Crystal record: PdO2 (I41/amd)

This crystal was derived from PdO2 (P42/mnm) by relaxing it anew from the anatase structure.

Structure relaxed by PBE in the program VASP. Also run on that structure: r2SCAN (VASP). Relaxed separately: the machine-learned potential MACE-MPA-0.

Computing times, on virtual CPUs of a shared server
Method | k-points | One run
PBE (VASP) | 10×10×10 | 91 s on 1 CPU
r2SCAN (VASP) | 10×10×10 | 2.4 min on 2 CPUs
MACE-MPA-0 | n/a | under 1 s on 1 CPU
One run is the wall time to compute the 6-atom cell from scratch, at fixed geometry with those k-points, plus any analysis of its bands, orbitals and charges, which differs between methods.

A machine-learned potential finds that this structure, once disturbed, distorts and gains at least 14 meV per atom. The density of states is a broadened average over interpolated bands, and can be 20% or more from the value at the Fermi level itself.

{"space_group": "I41/amd (No. 141, origin choice 1)", "abc_angstrom": [3.979, 3.979, 9.769], "angles": [90, 90, 90], "sites": [["Pd", "4a", 0, 0, 0], ["O", "8e", 0, 0, 0.2034]]}

Formation energy (eV/atom): PBE gives −0.202, MACE-MPA-0 gives −0.319
Volume per atom (Å³): PBE gives 12.89, MACE-MPA-0 gives 12.98
Bulk modulus (GPa): MACE-MPA-0 gives 130
Density of states at E_F (states/eV per atom): PBE gives 0.56, r2SCAN gives 0.43

It has no band gap in PBE, and the states at the Fermi level are mainly Pd d and O p. In Quantum ESPRESSO, PBE gives a formation energy of −0.129 eV/atom.

A sample of this composition has been made, with a cell that fits P42/mnm (quoted by Fabušová et al., 2020).

At 0 K, MACE-MPA-0 finds no imaginary vibration in a supercell of 48 atoms. In PBE another structure, of space group P42/mnm, lies 123 meV/atom lower.